Relaxed structures: Li2GeSSe2

In Li2GeSSe2, every Ge atom was replaced by Si or Pb. Each began in the structure of Li2GeSSe2, and the atoms and the lattice relaxed within its symmetry.

Li2GeSSe2 (Cmc21), relaxed in HSE06 (our DFT code):
{"group": "Cmc2_1", "cell": {"a": 12.375, "b": 7.046, "c": 6.246}, "sites": [["Ge", "4a", 0, 0.3415, 0.5098], ["Li", "8b", 0.1583, 0.1594, 0.0114], ["S", "4a", 0, 0.3542, 0.1373], ["Se", "8b", 0.1574, 0.1922, 0.6079]]}

Li2GeSSe2 (Cmc21), relaxed in PBEsol+D3 (GPAW):
{"group": "Cmc2_1", "cell": {"a": 12.252, "b": 6.939, "c": 6.157}, "sites": [["Ge", "4a", 0, 0.3416, 0.5057], ["Li", "8b", 0.1586, 0.1578, 0.0152], ["S", "4a", 0, 0.3471, 0.1287], ["Se", "8b", 0.1594, 0.1932, 0.6104]]}

Li2GeSSe2 (Cmc21), relaxed in PBE0-1/3 (our DFT code):
{"group": "Cmc2_1", "cell": {"a": 12.356, "b": 7.027, "c": 6.215}, "sites": [["Ge", "4a", 0, 0.3421, 0.5094], ["Li", "8b", 0.1585, 0.1589, 0.012], ["S", "4a", 0, 0.3544, 0.1371], ["Se", "8b", 0.157, 0.193, 0.6076]]}

Li2GeSSe2 (Cmc21), relaxed in optB88-vdW (CP2K):
{"group": "Cmc2_1", "cell": {"a": 12.311, "b": 7.042, "c": 6.374}, "sites": [["Ge", "4a", 0, 0.3383, 0.5103], ["Li", "8b", 0.1574, 0.1604, 0.0078], ["S", "4a", 0, 0.3497, 0.1356], ["Se", "8b", 0.1608, 0.1876, 0.612]]}

Li2SiSSe2 (Cmc21), relaxed in HSE06 (our DFT code):
{"group": "Cmc2_1", "cell": {"a": 12.323, "b": 7.03, "c": 6.029}, "sites": [["Li", "8b", 0.1583, 0.1589, 0.0191], ["S", "4a", 0, 0.3641, 0.1393], ["Se", "8b", 0.1523, 0.1979, 0.6], ["Si", "4a", 0, 0.3454, 0.5082]]}

Li2SiSSe2 (Cmc21), relaxed in PBEsol+D3 (GPAW):
{"group": "Cmc2_1", "cell": {"a": 12.193, "b": 6.929, "c": 5.965}, "sites": [["Li", "8b", 0.1582, 0.1584, 0.0221], ["S", "4a", 0, 0.3583, 0.1322], ["Se", "8b", 0.1545, 0.1978, 0.6022], ["Si", "4a", 0, 0.3449, 0.5049]]}

Li2SiSSe2 (Cmc21), relaxed in optB88-vdW (CP2K):
{"group": "Cmc2_1", "cell": {"a": 12.29, "b": 7.021, "c": 6.109}, "sites": [["Li", "8b", 0.1573, 0.1587, 0.0165], ["S", "4a", 0, 0.3609, 0.1388], ["Se", "8b", 0.1547, 0.1961, 0.6027], ["Si", "4a", 0, 0.3444, 0.5085]]}

Li2PbSSe2 (Cmc21), relaxed in PBEsol (our DFT code):
{"group": "Cmc2_1", "cell": {"a": 12.532, "b": 7.126, "c": 6.705}, "sites": [["Li", "8b", 0.1606, 0.17, 0.0022], ["Pb", "4a", 0, 0.3199, 0.5083], ["S", "4a", 0, 0.3322, 0.1186], ["Se", "8b", 0.1736, 0.1636, 0.6272]]}

Li2PbSSe2 (Cmc21), relaxed in r2SCAN (our DFT code):
{"group": "Cmc2_1", "cell": {"a": 12.635, "b": 7.19, "c": 6.753}, "sites": [["Li", "8b", 0.1612, 0.1689, 0.0023], ["Pb", "4a", 0, 0.3208, 0.5085], ["S", "4a", 0, 0.3339, 0.1204], ["Se", "8b", 0.1721, 0.1658, 0.6261]]}

Li2PbSSe2 (Cmc21), relaxed in PBEsol+D3 (GPAW):
{"group": "Cmc2_1", "cell": {"a": 12.413, "b": 7.047, "c": 6.639}, "sites": [["Li", "8b", 0.1612, 0.1709, 0.0032], ["Pb", "4a", 0, 0.3177, 0.5062], ["S", "4a", 0, 0.332, 0.1162], ["Se", "8b", 0.1741, 0.1621, 0.6284]]}

Li2PbSSe2 (Cmc21), relaxed in PBE0-1/3 (our DFT code):
{"group": "Cmc2_1", "cell": {"a": 12.608, "b": 7.182, "c": 6.689}, "sites": [["Li", "8b", 0.1606, 0.1679, 0.0028], ["Pb", "4a", 0, 0.3219, 0.5094], ["S", "4a", 0, 0.3375, 0.1231], ["Se", "8b", 0.1709, 0.1681, 0.6238]]}

Li2PbSSe2 (Cmc21), relaxed in optB88-vdW (CP2K):
{"group": "Cmc2_1", "cell": {"a": 12.608, "b": 7.216, "c": 6.848}, "sites": [["Li", "8b", 0.1617, 0.1731, 0.0009], ["Pb", "4a", 0, 0.3157, 0.507], ["S", "4a", 0, 0.3317, 0.116], ["Se", "8b", 0.1753, 0.1571, 0.6304]]}

Li2SiSSe2 (Cmc21), held on the lattice of Li2GeSSe2, relaxed in HSE06 (our DFT code):
{"group": "Cmc2_1", "cell": {"a": 12.376, "b": 7.046, "c": 6.245}, "sites": [["Li", "8b", 0.1577, 0.16, 0.0103], ["S", "4a", 0, 0.3659, 0.1507], ["Se", "8b", 0.1518, 0.1978, 0.601], ["Si", "4a", 0, 0.3468, 0.5124]]}

Li2SiSSe2 (Cmc21), held on the lattice of Li2GeSSe2, relaxed in PBEsol (our DFT code):
{"group": "Cmc2_1", "cell": {"a": 12.316, "b": 7.011, "c": 6.187}, "sites": [["Li", "8b", 0.157, 0.1603, 0.0134], ["S", "4a", 0, 0.3632, 0.1457], ["Se", "8b", 0.1531, 0.1973, 0.6014], ["Si", "4a", 0, 0.3458, 0.5106]]}

Li2SiSSe2 (Cmc21), held on the lattice of Li2GeSSe2, relaxed in r2SCAN (our DFT code):
{"group": "Cmc2_1", "cell": {"a": 12.37, "b": 7.035, "c": 6.259}, "sites": [["Li", "8b", 0.1578, 0.1606, 0.0105], ["S", "4a", 0, 0.3651, 0.1499], ["Se", "8b", 0.1519, 0.1977, 0.6013], ["Si", "4a", 0, 0.3464, 0.5121]]}

Li2SiSSe2 (Cmc21), held on the lattice of Li2GeSSe2, relaxed in PBEsol+D3 (GPAW):
{"group": "Cmc2_1", "cell": {"a": 12.25, "b": 6.94, "c": 6.157}, "sites": [["Li", "8b", 0.1576, 0.1608, 0.0142], ["S", "4a", 0, 0.3601, 0.1428], ["Se", "8b", 0.1539, 0.1968, 0.6028], ["Si", "4a", 0, 0.3456, 0.509]]}

Li2SiSSe2 (Cmc21), held on the lattice of Li2GeSSe2, relaxed in optB88-vdW (CP2K):
{"group": "Cmc2_1", "cell": {"a": 12.313, "b": 7.042, "c": 6.374}, "sites": [["Li", "8b", 0.1563, 0.1606, 0.0066], ["S", "4a", 0, 0.3631, 0.151], ["Se", "8b", 0.1544, 0.195, 0.6038], ["Si", "4a", 0, 0.3456, 0.5139]]}
